Relaxed structures: FeAl2O4

One point defect at a time was put into FeAl2O4: O vacancy; Al vacancy; Li interstitial. The perfect cell has 28 atoms. Its lattice was held, and the atoms relaxed.

A neutral O vacancy in FeAl2O4 (Fd-3m), 28-atom cell, spin-polarized, relaxed in PBEsol:
27
Lattice="5.7444 0 0 0 0 -5.7444 0 8.1238 0" pbc="T T T"
O 0.057 4.945 -4.458
O 2.936 5.238 -4.481
Al 0.019 3.022 -4.317
Al 2.869 7.148 -4.321
O 5.717 1.102 -4.169
O 2.847 0.926 -4.126
Al 1.392 0.997 -2.872
Al 4.305 1.029 -2.872
O 1.275 2.911 -2.872
O 4.482 2.94 -2.872
Fe 2.876 4.076 -2.872
Fe 5.722 6.122 -2.872
O 1.602 7.221 -2.872
O 4.128 7.248 -2.872
O 2.847 0.926 -1.618
O 5.717 1.102 -1.575
Al 0.019 3.022 -1.427
Al 2.869 7.148 -1.424
O 0.057 4.945 -1.286
O 2.936 5.238 -1.263
Fe 2.919 2.006 0
O 1.314 3.161 0
O 4.494 3.185 0
Al 1.479 5.09 0
Al 4.38 5.126 0
O 1.598 7.013 0
Fe 5.428 7.918 0

A neutral Al vacancy in FeAl2O4 (Fd-3m), 28-atom cell, spin-polarized, relaxed in PBEsol:
27
Lattice="5.7444 0 0 0 0 -5.7444 0 8.1238 0" pbc="T T T"
O 5.616 4.937 -4.36
O 3 5.217 -4.361
Al 0.044 3.098 -4.329
Al 2.828 7.057 -4.329
O 2.879 0.92 -4.138
O 5.737 1.111 -4.138
Al 1.436 1.015 -2.872
Al 4.308 1.016 -2.872
O 1.311 2.946 -2.872
O 4.455 2.91 -2.872
Fe 2.92 4.13 -2.872
Fe 5.696 6.025 -2.872
O 1.561 7.208 -2.872
O 4.161 7.245 -2.872
O 2.879 0.92 -1.606
O 5.737 1.111 -1.607
Al 0.044 3.098 -1.415
O 5.616 4.937 -1.384
O 3 5.217 -1.384
Al 2.828 7.057 -1.415
Fe 0.024 0.001 0
Fe 2.848 2.031 0
O 1.225 2.91 0
O 4.443 3.132 0
Al 4.309 5.077 0
O 4.174 7.022 0
O 1.647 7.244 0

A neutral Li interstitial in FeAl2O4 (Fd-3m), 28-atom cell, spin-polarized, relaxed in PBEsol:
29
Lattice="5.7444 0 0 0 0 -5.7444 0 8.1238 0" pbc="T T T"
Fe 2.879 2.032 -5.722
O 4.542 3.124 -5.735
O 1.303 3.152 -5.735
Al 1.513 5.047 -5.733
Al 4.358 5.043 -5.734
O 1.665 6.935 -5.719
O 4.209 6.963 -5.734
Fe 4.798 0.742 -5.6
O 0.058 4.896 -4.509
O 2.94 5.161 -4.455
Al 0.078 3.036 -4.266
Al 2.865 7.058 -4.284
O 2.923 0.851 -4.107
O 0.067 1.135 -4.054
Fe 5.731 6.007 -2.982
Fe 2.941 4.032 -2.854
Al 1.482 0.986 -2.837
Al 4.347 1.005 -2.822
O 1.331 2.901 -2.835
O 4.543 2.91 -2.84
O 1.607 7.191 -2.805
O 4.174 7.204 -2.828
O 2.914 0.863 -1.577
O 0.039 1.089 -1.558
Al 0.068 3.049 -1.428
Al 2.902 7.051 -1.401
O 0.055 4.982 -1.263
O 2.942 5.149 -1.245
Li 0.201 7.269 -0.966
